Relaxed structures from a DFT study of Mo on Hf's site in HfO2 (P21/c)

They can include metastable forms and reference structures, such as a clean host or a free molecule. Learned potentials proposed many of the starting structures, and made any amorphous part.

A periodic cell (Hf47MoO96, charge -4), relaxed in r2SCAN:
144
Lattice="-4.249 10.3634 -5.2171 -4.249 -10.3634 -5.2171 -6.8419 0 10.4537" pbc="T T T"
Mo -7.464 0.472 -8.32
O -8.681 -1.377 -7.697
O -6.878 -4.364 -7.018
Hf -10.189 -0.204 -6.742
Hf -8.01 -2.808 -6.315
Hf -8.024 2.349 -6.293
O -7.285 0.497 -6.16
O -6.214 -1.878 -6.097
O -6.284 3.418 -6.022
O -4.599 -9.021 -5.469
O -4.484 -3.956 -5.329
O -4.514 1.27 -5.32
O -4.499 6.409 -5.333
O -9.679 1.26 -5.239
O -9.13 -1.29 -5.09
O -7.295 -3.459 -4.398
O -7.298 6.936 -4.399
Hf -5.552 -2.37 -4.156
O -7.395 1.947 -4.163
Hf -5.476 -7.629 -4.118
Hf -10.68 -2.375 -4.137
Hf -5.582 2.803 -4.103
Hf -5.524 8.05 -4.146
Hf -8.424 0.253 -3.761
Hf -8.44 -4.984 -3.692
Hf -3.357 -4.972 -3.697
Hf -3.368 0.195 -3.703
Hf -8.457 5.416 -3.699
Hf -3.354 5.402 -3.703
O -6.718 -0.838 -3.459
O -6.742 -6.074 -3.416
O -11.846 -0.865 -3.429
O -6.697 4.412 -3.442
O -10.036 -3.861 -2.726
O -4.918 -3.828 -2.729
O -10.044 1.339 -2.69
O -4.934 1.325 -2.716
O -4.911 6.517 -2.73
O -5.184 -8.938 -2.567
O -4.418 -6.45 -2.51
O -9.543 -1.343 -2.503
O -4.455 -1.327 -2.463
O -4.445 3.83 -2.484
O -9.55 3.854 -2.485
O -7.726 -4.326 -1.801
O -2.609 -4.311 -1.787
O -12.83 0.842 -1.817
O -7.757 0.812 -1.77
O -2.626 0.861 -1.816
O -7.734 6.039 -1.785
Hf -5.994 -5.421 -1.54
Hf -11.108 -0.226 -1.521
Hf -6.016 -0.215 -1.519
Hf -5.997 4.974 -1.529
Hf -8.911 -2.817 -1.09
Hf -3.785 -2.801 -1.074
Hf -8.912 2.355 -1.08
Hf -3.76 2.361 -1.071
Hf -8.89 7.556 -1.071
O -7.192 -6.907 -0.8
O -12.259 -1.77 -0.847
O -7.173 -1.751 -0.823
O -2.133 -1.674 -0.796
O -7.176 3.444 -0.832
O -2.084 3.476 -0.797
O -7.189 8.627 -0.798
O -10.46 -3.945 -0.114
O -5.36 -3.914 -0.119
O -10.466 1.24 -0.102
O -5.361 1.255 -0.117
O -10.47 6.43 -0.106
O -5.348 6.423 -0.12
O -9.993 -6.444 0.128
O -4.903 -6.399 0.113
O -9.957 -1.267 0.101
O -4.89 -1.246 0.135
O -9.992 3.912 0.132
O -4.879 3.919 0.122
O -8.175 -8.615 0.828
O -8.161 -3.462 0.81
O -13.282 -3.448 0.832
O -13.285 1.744 0.758
O -8.159 1.716 0.81
O -3.047 1.714 0.812
O -8.165 6.89 0.823
Hf -6.426 -7.559 1.098
Hf -6.442 -2.379 1.086
Hf -11.563 -2.32 1.111
Hf -11.631 2.766 1.106
Hf -6.447 2.796 1.078
Hf -9.347 -4.958 1.546
Hf -4.198 0.217 1.542
Hf -9.353 5.381 1.543
Hf -9.368 0.197 1.552
O -12.636 -0.782 1.683
O -7.622 -6.038 1.812
O -7.609 -0.867 1.796
O -2.496 -0.865 1.817
O -12.711 4.344 1.815
O -7.619 4.305 1.799
O -10.917 -3.848 2.51
O -5.786 -3.847 2.494
O -5.795 1.332 2.482
O -10.865 1.351 2.512
O -10.905 6.525 2.511
O -10.425 -6.529 2.728
O -5.31 -1.351 2.727
O -10.363 -1.34 2.726
O -5.311 3.836 2.731
O -10.388 9.029 2.69
O -10.42 3.852 2.765
O -8.599 -4.3 3.429
O -8.571 0.871 3.424
O -8.604 6.022 3.432
O -3.531 0.815 3.457
Hf -12.27 -0.094 3.577
Hf -11.982 -5.423 3.718
Hf -6.888 -5.407 3.708
Hf -6.871 -0.225 3.688
Hf -11.983 4.952 3.723
Hf -6.885 4.958 3.702
Hf -9.809 -2.767 4.146
Hf -4.641 2.362 4.135
Hf -9.775 -8.044 4.159
Hf -9.791 2.346 4.152
Hf -9.782 7.591 4.157
O -8.043 -6.914 4.4
O -8.041 -1.725 4.415
O -8.049 3.442 4.418
O -6.216 1.247 5.088
O -10.906 9.029 5.223
O -10.818 -6.435 5.337
O -5.732 -1.261 5.324
O -10.778 -1.325 5.443
O -10.828 3.921 5.362
O -9.009 -3.464 6.04
O -9.015 1.696 6.029
Hf -7.313 -2.373 6.31
Hf -7.303 2.796 6.307
Hf -5.073 0.209 6.732
O -8.47 -0.874 7.04
O -8.48 4.296 7.026
O -6.634 1.312 7.674
Hf -7.71 -0.216 8.946

A periodic cell (Hf23MoO48, charge +2), relaxed in HSE06:
72
Lattice="5.9776 -5.1817 -5.2301 5.9776 5.1817 -5.2301 3.3847 0 10.4407" pbc="T T T"
O 8.512 0.894 -7.053
Hf 10.182 -0.259 -6.747
Hf 7.277 -2.778 -6.361
Hf 7.336 2.354 -6.328
O 9.004 -1.75 -5.984
O 10.834 1.28 -5.387
O 6.219 -1.256 -5.124
O 11.325 -1.255 -5.116
O 6.287 4.075 -4.958
O 8.048 1.731 -4.417
O 7.973 -3.584 -4.349
Hf 9.773 2.773 -4.18
Hf 9.822 -2.361 -4.117
Hf 6.874 0.209 -3.701
Hf 12.003 0.219 -3.721
O 8.575 -0.917 -3.421
O 5.416 -3.934 -2.84
O 10.425 1.321 -2.763
O 5.311 1.337 -2.719
O 5.761 -1.363 -2.513
O 10.922 -1.345 -2.516
O 5.823 3.883 -2.501
O 7.55 -4.372 -1.903
O 2.491 0.886 -1.785
O 7.618 0.855 -1.819
O 12.736 0.891 -1.84
Hf 14.431 -0.195 -1.555
Hf 4.214 -0.202 -1.529
Hf 9.341 -0.219 -1.543
Hf 6.442 -2.777 -1.099
Hf 6.46 2.368 -1.093
O 3.041 -1.704 -0.785
O 8.167 -1.748 -0.834
O 8.166 3.464 -0.828
O 4.855 1.26 -0.102
O 9.989 1.261 -0.139
O 5.365 -1.262 0.105
O 10.47 -1.255 0.095
O 7.197 -3.487 0.745
O 7.178 1.726 0.794
O 12.31 1.705 0.767
Hf 8.894 -2.367 1.068
Hf 8.902 2.8 1.084
Hf 6.005 0.22 1.516
Hf 11.124 0.214 1.499
Mo 0.926 0.26 1.504
O 7.708 -0.88 1.803
O 12.824 -0.899 1.836
O 2.426 -0.796 1.757
O 7.733 4.314 1.804
O 9.541 -3.831 2.493
O 4.401 1.324 2.499
O 9.568 1.326 2.479
O 4.806 -1.328 2.694
O 10.036 -1.327 2.71
O 10.027 3.851 2.769
O 6.736 0.873 3.405
Hf 3.363 -0.197 3.735
Hf 8.461 -0.192 3.683
Hf 5.56 -2.801 4.123
Hf 5.598 2.384 4.15
O 7.289 -1.715 4.407
O 7.357 3.463 4.445
O 9.175 -3.939 5.133
O 4.01 1.255 5.105
O 9.138 1.297 5.1
O 4.489 -1.252 5.344
O 6.319 1.732 6.039
Hf 8.014 -2.354 6.275
Hf 8.034 2.804 6.336
Hf 5.142 0.218 6.759
O 6.849 -0.868 7.031

A periodic cell (Hf23MoO48, charge +1, net moment 1 μB), relaxed in HSE06:
72
Lattice="5.9776 -5.1817 -5.2301 5.9776 5.1817 -5.2301 3.3847 0 10.4407" pbc="T T T"
O 8.5 0.888 -7.051
Hf 10.192 -0.236 -6.754
Hf 7.291 -2.796 -6.338
Hf 7.318 2.374 -6.314
O 9.012 -1.74 -6.002
O 10.844 1.269 -5.367
O 6.219 -1.262 -5.115
O 11.326 -1.26 -5.11
O 6.296 3.986 -5.033
O 7.986 -3.533 -4.391
O 8.062 1.694 -4.433
Hf 9.752 2.792 -4.161
Hf 9.795 -2.371 -4.125
Hf 6.873 0.209 -3.703
Hf 12 0.215 -3.712
O 8.575 -0.913 -3.412
O 5.375 -3.902 -2.78
O 10.427 1.325 -2.751
O 5.314 1.34 -2.725
O 5.771 -1.352 -2.503
O 10.912 -1.345 -2.509
O 5.809 3.875 -2.501
O 7.583 -4.332 -1.901
O 2.501 0.88 -1.798
O 7.622 0.867 -1.82
O 12.745 0.881 -1.829
Hf 4.217 -0.207 -1.529
Hf 9.338 -0.221 -1.536
Hf 14.456 -0.212 -1.533
Hf 6.434 -2.79 -1.093
Hf 6.452 2.376 -1.095
O 3.053 -1.717 -0.797
O 8.161 -1.735 -0.818
O 8.158 3.475 -0.812
O 4.864 1.258 -0.111
O 9.989 1.258 -0.133
O 5.361 -1.262 0.111
O 10.469 -1.258 0.103
O 7.203 -3.491 0.756
O 7.183 1.72 0.792
O 12.305 1.711 0.777
Hf 8.9 -2.373 1.073
Hf 8.905 2.807 1.083
Hf 6.011 0.218 1.515
Hf 11.124 0.216 1.512
Mo 0.929 0.271 1.535
O 2.474 -0.865 1.78
O 7.713 -0.886 1.807
O 12.828 -0.889 1.82
O 7.731 4.304 1.815
O 9.552 -3.839 2.497
O 4.423 1.325 2.493
O 9.559 1.331 2.485
O 4.848 -1.332 2.705
O 10.036 -1.33 2.716
O 10.037 3.85 2.738
O 6.744 0.868 3.406
Hf 3.359 -0.211 3.705
Hf 8.469 -0.205 3.69
Hf 5.572 -2.81 4.127
Hf 5.596 2.378 4.149
O 7.298 -1.725 4.412
O 7.335 3.463 4.433
O 9.165 -3.953 5.148
O 4.009 1.251 5.099
O 9.132 1.274 5.1
O 4.494 -1.254 5.335
O 6.328 1.729 6.03
Hf 8.029 -2.373 6.291
Hf 8.061 2.827 6.322
Hf 5.152 0.22 6.748
O 6.859 -0.873 7.027

A periodic cell (Hf23MoO48, net moment 2 μB), relaxed in HSE06:
72
Lattice="5.9776 -5.1817 -5.2301 5.9776 5.1817 -5.2301 3.3847 0 10.4407" pbc="T T T"
O 8.475 0.868 -7.033
Hf 10.198 -0.212 -6.759
Hf 7.309 -2.823 -6.296
Hf 7.303 2.384 -6.313
O 9.02 -1.731 -6.033
O 10.842 1.264 -5.346
O 6.217 -1.26 -5.109
O 11.327 -1.256 -5.123
O 6.245 3.943 -5.109
O 8.037 -3.478 -4.423
O 8.042 1.722 -4.425
Hf 9.746 2.814 -4.151
Hf 9.746 -2.387 -4.144
Hf 6.869 0.218 -3.705
Hf 11.984 0.211 -3.709
O 8.589 -0.866 -3.425
O 5.298 -3.858 -2.728
O 5.306 1.347 -2.73
O 10.42 1.338 -2.74
O 5.784 -1.334 -2.501
O 10.899 -1.336 -2.505
O 5.803 3.867 -2.516
O 7.602 -4.294 -1.885
O 2.505 0.87 -1.817
O 7.614 0.874 -1.815
O 12.736 0.875 -1.822
Hf 4.217 -0.211 -1.531
Hf 9.331 -0.216 -1.536
Hf 14.458 -0.216 -1.533
Hf 6.431 -2.802 -1.096
Hf 6.441 2.384 -1.096
O 3.057 -1.729 -0.815
O 8.156 -1.724 -0.814
O 8.154 3.478 -0.815
O 4.877 1.257 -0.122
O 9.983 1.258 -0.129
O 5.358 -1.257 0.111
O 10.465 -1.257 0.108
O 7.193 -3.483 0.772
O 7.186 1.723 0.79
O 12.29 1.722 0.791
Hf 8.9 -2.378 1.078
Hf 8.904 2.813 1.074
Hf 6.012 0.22 1.515
Hf 11.119 0.214 1.519
Mo 0.877 0.223 1.564
O 7.719 -0.881 1.802
O 12.833 -0.875 1.803
O 2.56 -0.849 1.781
O 7.724 4.305 1.81
O 9.551 -3.849 2.5
O 4.441 1.333 2.491
O 9.55 1.335 2.485
O 4.89 -1.329 2.714
O 10.034 -1.339 2.722
O 10.04 3.848 2.711
O 6.749 0.868 3.407
Hf 3.347 -0.206 3.677
Hf 8.471 -0.218 3.692
Hf 5.574 -2.807 4.132
Hf 5.582 2.376 4.135
O 7.301 -1.733 4.409
O 7.302 3.465 4.416
O 4.002 1.255 5.098
O 9.122 1.26 5.096
O 9.138 -3.957 5.159
O 4.492 -1.251 5.325
O 6.321 1.729 6.02
Hf 8.04 -2.383 6.304
Hf 8.054 2.829 6.3
Hf 5.151 0.218 6.739
O 6.865 -0.869 7.017

A periodic cell (Hf23MoO48, charge -1, net moment 3 μB), relaxed in HSE06:
72
Lattice="5.9776 -5.1817 -5.2301 5.9776 5.1817 -5.2301 3.3847 0 10.4407" pbc="T T T"
O 8.453 0.859 -7.017
Hf 10.189 -0.214 -6.762
Hf 7.289 -2.842 -6.299
Hf 7.292 2.406 -6.309
O 9.012 -1.73 -6.032
O 10.851 1.242 -5.344
O 11.318 -1.269 -5.115
O 6.22 -1.23 -5.114
O 6.205 3.964 -5.144
O 8.004 -3.479 -4.425
O 8.033 1.744 -4.416
Hf 9.706 -2.403 -4.156
Hf 9.782 2.794 -4.151
Hf 6.863 0.225 -3.71
Hf 11.976 0.201 -3.713
O 8.585 -0.859 -3.425
O 5.257 -3.85 -2.711
O 5.302 1.334 -2.738
O 10.405 1.33 -2.737
O 5.805 -1.336 -2.507
O 10.885 -1.338 -2.504
O 5.78 3.818 -2.486
O 7.662 -4.28 -1.767
O 2.507 0.859 -1.821
O 7.609 0.869 -1.81
O 12.707 0.864 -1.832
Hf 4.22 -0.226 -1.544
Hf 9.328 -0.214 -1.534
Hf 14.46 -0.188 -1.539
Hf 6.431 -2.81 -1.104
Hf 6.43 2.368 -1.085
O 3.063 -1.74 -0.819
O 8.156 -1.717 -0.81
O 8.154 3.464 -0.815
O 4.872 1.243 -0.123
O 9.977 1.258 -0.124
O 5.369 -1.264 0.101
O 10.465 -1.251 0.111
O 7.171 -3.456 0.804
O 7.183 1.719 0.798
O 12.283 1.723 0.798
Hf 8.898 -2.379 1.075
Hf 8.898 2.815 1.076
Hf 6.007 0.211 1.519
Hf 11.112 0.219 1.527
Mo 0.965 0.126 1.709
O 2.703 -0.883 1.809
O 7.731 -0.868 1.8
O 12.824 -0.87 1.802
O 7.719 4.31 1.796
O 9.574 -3.866 2.439
O 4.446 1.327 2.486
O 9.546 1.344 2.486
O 4.969 -1.343 2.727
O 10.022 -1.346 2.722
O 10.044 3.851 2.698
O 6.759 0.889 3.397
Hf 3.384 -0.227 3.697
Hf 8.468 -0.216 3.697
Hf 5.587 -2.811 4.136
Hf 5.585 2.384 4.126
O 7.261 -1.68 4.423
O 7.279 3.491 4.413
O 8.993 -3.799 4.952
O 4.028 1.261 5.089
O 9.116 1.276 5.094
O 4.486 -1.254 5.327
O 6.338 1.73 6.009
Hf 8.07 -2.412 6.291
Hf 8.056 2.846 6.287
Hf 5.172 0.217 6.726
O 6.877 -0.879 7.017

A periodic cell (Hf23MoO48, charge -2, net moment 2 μB), relaxed in HSE06:
72
Lattice="5.9776 -5.1817 -5.2301 5.9776 5.1817 -5.2301 3.3847 0 10.4407" pbc="T T T"
O 8.416 0.832 -7.007
Hf 10.224 -0.208 -6.787
Hf 7.311 -2.844 -6.298
Hf 7.286 2.408 -6.314
O 9.021 -1.726 -6.055
O 10.843 1.249 -5.314
O 6.186 3.948 -5.182
O 11.337 -1.257 -5.126
O 6.233 -1.232 -5.127
O 8.048 -3.449 -4.454
O 8.017 1.763 -4.412
Hf 9.706 -2.393 -4.182
Hf 9.755 2.83 -4.144
Hf 6.865 0.224 -3.721
Hf 11.968 0.221 -3.718
Mo 6.861 -4.952 -3.464
O 8.598 -0.837 -3.44
O 5.296 1.322 -2.756
O 10.397 1.347 -2.729
O 5.08 -3.791 -2.628
O 5.812 -1.31 -2.519
O 10.888 -1.325 -2.509
O 5.77 3.772 -2.496
O 2.51 0.856 -1.844
O 7.604 0.863 -1.815
O 12.708 0.868 -1.836
O 7.623 -4.313 -1.671
Hf 4.22 -0.228 -1.557
Hf 9.328 -0.211 -1.541
Hf 14.467 -0.193 -1.548
Hf 6.411 -2.812 -1.125
Hf 6.425 2.369 -1.104
O 3.057 -1.74 -0.829
O 8.156 -1.719 -0.827
O 8.162 3.439 -0.828
O 4.881 1.246 -0.141
O 9.975 1.259 -0.126
O 5.364 -1.255 0.088
O 10.463 -1.249 0.103
O 7.16 -3.43 0.82
O 7.178 1.722 0.799
O 12.283 1.721 0.788
Hf 8.895 -2.381 1.062
Hf 8.892 2.819 1.063
Hf 5.998 0.216 1.509
Hf 11.115 0.223 1.529
O 7.731 -0.858 1.784
O 12.822 -0.866 1.785
O 2.686 -0.845 1.797
O 7.72 4.319 1.78
O 9.578 -3.87 2.423
O 4.445 1.341 2.479
O 9.532 1.348 2.476
O 10.015 -1.352 2.711
O 4.976 -1.338 2.715
O 10.049 3.85 2.675
O 6.755 0.887 3.391
Hf 3.355 -0.226 3.663
Hf 8.468 -0.22 3.686
Hf 5.586 -2.809 4.133
Hf 5.579 2.387 4.117
O 7.265 -1.68 4.413
O 7.264 3.495 4.395
O 8.996 -3.803 4.935
O 4.025 1.262 5.077
O 9.109 1.266 5.084
O 4.483 -1.25 5.308
O 6.34 1.732 5.996
Hf 8.102 -2.43 6.289
Hf 8.07 2.86 6.274
Hf 5.178 0.217 6.706
O 6.882 -0.885 7.002

A periodic cell (Hf23MoO48, charge -3, net moment 1 μB), relaxed in HSE06:
72
Lattice="5.9776 -5.1817 -5.2301 5.9776 5.1817 -5.2301 3.3847 0 10.4407" pbc="T T T"
O 8.384 0.802 -6.999
Hf 10.248 -0.187 -6.789
Hf 7.317 -2.846 -6.276
Hf 7.28 2.403 -6.316
O 9.041 -1.748 -6.049
O 10.806 1.25 -5.298
O 6.159 3.896 -5.223
O 11.35 -1.26 -5.116
O 6.243 -1.233 -5.146
O 8.007 -3.401 -4.381
O 8.009 1.772 -4.418
Hf 9.711 -2.39 -4.167
Hf 9.745 2.852 -4.159
Hf 6.861 0.225 -3.725
Hf 11.962 0.226 -3.72
O 8.605 -0.817 -3.447
Mo 6.811 -4.781 -3.189
O 5.296 1.339 -2.753
O 4.884 -3.712 -2.655
O 10.396 1.357 -2.729
O 5.82 -1.291 -2.545
O 10.872 -1.335 -2.505
O 5.785 3.796 -2.515
O 2.511 0.854 -1.827
O 7.604 0.887 -1.828
O 12.711 0.859 -1.835
O 7.927 -4.138 -1.616
Hf 4.238 -0.24 -1.561
Hf 9.311 -0.218 -1.533
Hf 14.476 -0.204 -1.548
Hf 6.409 -2.916 -1.218
Hf 6.422 2.383 -1.11
O 3.038 -1.734 -0.841
O 8.135 -1.674 -0.808
O 8.154 3.466 -0.824
O 4.878 1.258 -0.15
O 9.96 1.256 -0.134
O 10.468 -1.254 0.103
O 5.326 -1.237 0.07
O 7.159 -3.467 0.807
O 7.189 1.718 0.778
O 12.259 1.723 0.765
Hf 8.88 -2.394 1.035
Hf 8.898 2.822 1.053
Hf 6.015 0.203 1.48
Hf 11.119 0.215 1.529
O 7.743 -0.866 1.777
O 12.826 -0.867 1.779
O 2.657 -0.835 1.817
O 7.713 4.299 1.79
O 9.57 -3.879 2.433
O 4.498 1.333 2.456
O 9.523 1.346 2.467
O 10.019 -1.374 2.703
O 5.019 -1.35 2.681
O 10.055 3.845 2.658
O 6.776 0.881 3.382
Hf 3.405 -0.249 3.643
Hf 8.481 -0.231 3.673
Hf 5.58 -2.824 4.117
Hf 5.593 2.374 4.116
O 7.267 -1.692 4.387
O 7.245 3.506 4.395
O 9.017 -3.836 4.967
O 9.104 1.245 5.084
O 4.085 1.257 5.104
O 4.501 -1.26 5.302
O 6.368 1.723 5.998
Hf 8.088 -2.411 6.263
Hf 8.077 2.864 6.268
Hf 5.181 0.226 6.713
O 6.879 -0.877 6.995

A periodic cell (Hf23MoO48, charge -4), relaxed in HSE06:
72
Lattice="5.9776 -5.1817 -5.2301 5.9776 5.1817 -5.2301 3.3847 0 10.4407" pbc="T T T"
O 8.431 0.815 -6.998
Hf 10.336 -0.185 -6.772
Hf 7.337 -2.867 -6.313
Hf 7.293 2.392 -6.31
O 9.053 -1.753 -6.036
O 10.795 1.242 -5.244
O 6.157 3.902 -5.208
O 11.335 -1.315 -5.068
O 6.248 -1.234 -5.141
O 7.976 -3.469 -4.482
O 8.014 1.759 -4.419
Hf 9.648 -2.428 -4.132
Hf 9.754 2.843 -4.138
Hf 6.862 0.226 -3.715
Hf 11.96 0.211 -3.73
O 8.583 -0.843 -3.415
Mo 6.882 -4.82 -3.102
O 5.289 1.311 -2.75
O 10.398 1.363 -2.712
O 4.964 -3.707 -2.615
O 5.842 -1.3 -2.532
O 10.86 -1.325 -2.474
O 5.832 3.74 -2.507
O 8.166 -3.601 -1.99
O 2.528 0.836 -1.855
O 7.628 0.924 -1.855
O 12.718 0.912 -1.878
Hf 4.243 -0.266 -1.556
Hf 9.319 -0.207 -1.509
Hf 14.463 -0.199 -1.543
Hf 6.475 -2.911 -1.193
Hf 6.416 2.354 -1.077
O 3.046 -1.749 -0.838
O 8.146 3.444 -0.77
O 8.087 -1.51 -0.659
O 4.877 1.218 -0.147
O 9.984 1.249 -0.116
O 5.334 -1.273 0.096
O 10.495 -1.263 0.128
O 7.255 -3.575 0.702
O 7.224 1.645 0.777
O 12.297 1.698 0.763
Hf 8.914 -2.384 1.043
Hf 8.905 2.812 1.072
Hf 6.019 0.169 1.505
Hf 11.159 0.213 1.55
O 12.867 -0.872 1.807
O 2.637 -0.834 1.754
O 7.692 4.261 1.823
O 7.696 -0.97 1.882
O 9.591 -3.9 2.409
O 4.573 1.334 2.426
O 9.549 1.324 2.479
O 10.034 -1.37 2.702
O 4.933 -1.316 2.723
O 10.048 3.84 2.685
O 6.82 0.898 3.387
Hf 3.16 -0.144 3.585
Hf 8.488 -0.249 3.694
Hf 5.553 -2.781 4.132
Hf 5.592 2.353 4.107
O 7.238 -1.656 4.441
O 7.23 3.525 4.422
O 8.976 -3.788 4.889
O 9.114 1.246 5.093
O 4.074 1.265 5.088
O 4.491 -1.285 5.351
O 6.376 1.701 5.989
Hf 8.116 -2.434 6.267
Hf 8.087 2.854 6.274
Hf 5.186 0.198 6.689
O 6.889 -0.91 7.007

A periodic cell (Hf23MoO48, charge +2), relaxed in DD-RSH-CAM:
72
Lattice="5.9776 -5.1817 -5.2301 5.9776 5.1817 -5.2301 3.3847 0 10.4407" pbc="T T T"
O 8.525 0.905 -7.074
Hf 10.184 -0.264 -6.742
Hf 7.347 2.35 -6.337
O 8.993 -1.742 -5.961
O 10.845 1.284 -5.394
O 6.205 -1.25 -5.125
O 11.313 -1.258 -5.103
O 6.268 4.089 -4.939
O 7.974 -3.602 -4.358
O 8.064 1.709 -4.44
Hf 9.774 2.767 -4.184
Hf 9.825 -2.361 -4.112
Hf 6.88 0.206 -3.703
Hf 12.009 0.218 -3.72
O 8.568 -0.931 -3.402
O 5.431 -3.945 -2.857
O 10.439 1.318 -2.768
O 5.321 1.324 -2.724
O 5.748 -1.368 -2.51
O 10.913 -1.341 -2.509
O 5.795 3.868 -2.477
O 7.552 -4.359 -1.911
O 12.745 0.911 -1.858
O 2.501 0.902 -1.803
O 7.629 0.868 -1.838
Hf 14.428 -0.185 -1.551
Hf 4.209 -0.202 -1.528
Hf 9.338 -0.215 -1.542
Hf 6.449 -2.777 -1.099
Hf 6.464 2.37 -1.095
O 3.035 -1.695 -0.769
O 8.159 -1.729 -0.815
O 8.157 3.477 -0.807
O 4.866 1.263 -0.106
O 10.001 1.264 -0.144
O 5.357 -1.266 0.108
O 10.46 -1.257 0.099
O 7.209 -3.501 0.729
O 12.321 1.689 0.747
O 7.187 1.71 0.778
Hf 8.891 -2.369 1.067
Hf 8.897 2.798 1.085
Hf 6.005 0.219 1.513
Hf 11.13 0.211 1.496
Mo 0.928 0.261 1.497
O 7.696 -0.895 1.82
O 2.405 -0.808 1.776
O 7.726 4.3 1.824
O 12.808 -0.923 1.86
O 9.555 -3.833 2.484
O 4.415 1.324 2.496
O 9.581 1.321 2.47
O 4.784 -1.326 2.694
O 10.022 -1.324 2.711
O 10.016 3.853 2.778
O 6.746 0.89 3.385
Hf 3.349 -0.191 3.733
Hf 8.458 -0.187 3.68
Hf 5.56 -2.798 4.124
Hf 10.662 -2.772 4.071
Hf 5.604 2.387 4.154
O 7.275 -1.694 4.424
O 7.352 3.48 4.465
O 9.185 -3.92 5.115
O 4.022 1.258 5.1
O 9.153 1.305 5.092
O 4.478 -1.255 5.351
O 6.33 1.715 6.022
Hf 8.014 -2.355 6.269
Hf 8.037 2.804 6.342
Hf 5.148 0.215 6.758
O 6.839 -0.886 7.05

A periodic cell (Hf23MoO48, charge +1, net moment 1 μB), relaxed in DD-RSH-CAM:
72
Lattice="5.9776 -5.1817 -5.2301 5.9776 5.1817 -5.2301 3.3847 0 10.4407" pbc="T T T"
O 8.507 0.897 -7.062
Hf 10.188 -0.234 -6.753
Hf 7.294 -2.796 -6.335
Hf 7.323 2.377 -6.313
O 9.006 -1.734 -5.99
O 10.853 1.271 -5.371
O 6.209 -1.263 -5.112
O 11.315 -1.262 -5.106
O 6.289 3.989 -5.024
O 7.989 -3.547 -4.399
O 8.068 1.686 -4.445
Hf 9.746 2.79 -4.162
Hf 9.789 -2.375 -4.125
Hf 6.878 0.207 -3.703
Hf 12.005 0.212 -3.711
O 8.57 -0.922 -3.4
O 5.389 -3.906 -2.786
O 10.437 1.324 -2.754
O 5.325 1.339 -2.728
O 5.762 -1.351 -2.5
O 10.901 -1.344 -2.507
O 5.801 3.879 -2.498
O 7.585 -4.325 -1.917
O 2.507 0.889 -1.811
O 7.629 0.877 -1.832
O 12.751 0.891 -1.841
Hf 4.213 -0.205 -1.53
Hf 9.334 -0.218 -1.537
Hf 14.452 -0.209 -1.534
Hf 6.438 -2.786 -1.092
Hf 6.457 2.378 -1.095
O 3.048 -1.708 -0.786
O 8.154 -1.726 -0.806
O 8.152 3.484 -0.8
O 4.874 1.26 -0.114
O 10 1.259 -0.136
O 5.351 -1.264 0.114
O 10.459 -1.26 0.107
O 7.208 -3.501 0.743
O 7.189 1.711 0.78
O 12.312 1.701 0.765
Hf 8.895 -2.377 1.073
Hf 8.901 2.804 1.083
Hf 6.015 0.215 1.515
Hf 11.129 0.213 1.513
Mo 0.933 0.275 1.534
O 2.461 -0.868 1.789
O 7.707 -0.895 1.819
O 12.823 -0.899 1.833
O 7.726 4.295 1.827
O 9.562 -3.841 2.494
O 4.433 1.323 2.49
O 9.57 1.329 2.482
O 4.835 -1.33 2.708
O 10.027 -1.33 2.721
O 10.028 3.852 2.742
O 6.75 0.878 3.393
Hf 3.352 -0.209 3.703
Hf 8.465 -0.203 3.689
Hf 5.576 -2.807 4.128
Hf 5.601 2.381 4.15
O 7.291 -1.715 4.424
O 7.331 3.473 4.447
O 9.175 -3.953 5.147
O 4.018 1.252 5.095
O 9.142 1.277 5.097
O 4.483 -1.255 5.338
O 6.334 1.72 6.018
Hf 8.025 -2.375 6.29
Hf 8.058 2.824 6.322
Hf 5.157 0.217 6.747
O 6.853 -0.882 7.038

A periodic cell (Hf23MoO48, net moment 2 μB), relaxed in DD-RSH-CAM:
72
Lattice="5.9776 -5.1817 -5.2301 5.9776 5.1817 -5.2301 3.3847 0 10.4407" pbc="T T T"
O 8.481 0.878 -7.046
Hf 10.195 -0.209 -6.76
Hf 7.313 -2.821 -6.295
Hf 7.307 2.388 -6.312
O 9.014 -1.722 -6.021
O 10.852 1.265 -5.349
O 6.207 -1.262 -5.105
O 11.317 -1.257 -5.12
O 6.235 3.943 -5.104
O 8.044 -3.49 -4.434
O 8.049 1.712 -4.438
Hf 9.742 2.812 -4.152
Hf 9.743 -2.39 -4.144
Hf 6.873 0.216 -3.705
Hf 11.989 0.209 -3.708
O 8.582 -0.877 -3.412
O 5.31 -3.862 -2.733
O 5.315 1.345 -2.734
O 10.43 1.336 -2.743
O 5.775 -1.334 -2.498
O 10.889 -1.334 -2.501
O 5.794 3.87 -2.514
O 7.607 -4.283 -1.899
O 2.511 0.88 -1.828
O 7.619 0.883 -1.828
O 12.742 0.885 -1.834
Hf 4.213 -0.209 -1.532
Hf 9.326 -0.213 -1.536
Hf 14.454 -0.213 -1.532
Hf 6.435 -2.8 -1.095
Hf 6.446 2.387 -1.096
O 3.051 -1.72 -0.803
O 8.15 -1.714 -0.801
O 8.148 3.488 -0.803
O 4.886 1.258 -0.126
O 9.993 1.259 -0.132
O 5.348 -1.259 0.114
O 10.455 -1.259 0.112
O 7.199 -3.492 0.761
O 7.192 1.713 0.778
O 12.296 1.711 0.779
Hf 8.896 -2.381 1.078
Hf 8.899 2.811 1.074
Hf 6.016 0.218 1.515
Hf 11.123 0.211 1.52
Mo 0.882 0.222 1.566
O 2.552 -0.858 1.793
O 7.713 -0.89 1.814
O 12.828 -0.884 1.815
O 7.718 4.296 1.823
O 9.561 -3.851 2.497
O 4.451 1.331 2.487
O 9.56 1.334 2.481
O 4.879 -1.327 2.717
O 10.024 -1.337 2.726
O 10.03 3.85 2.715
O 6.755 0.877 3.394
Hf 3.341 -0.203 3.676
Hf 8.467 -0.215 3.691
Hf 5.578 -2.804 4.133
Hf 5.586 2.379 4.136
O 7.294 -1.723 4.421
O 7.296 3.475 4.429
O 4.012 1.257 5.095
O 9.132 1.261 5.092
O 9.149 -3.956 5.158
O 4.482 -1.253 5.329
O 6.327 1.719 6.008
Hf 8.036 -2.387 6.303
Hf 8.05 2.825 6.299
Hf 5.155 0.215 6.739
O 6.859 -0.879 7.03
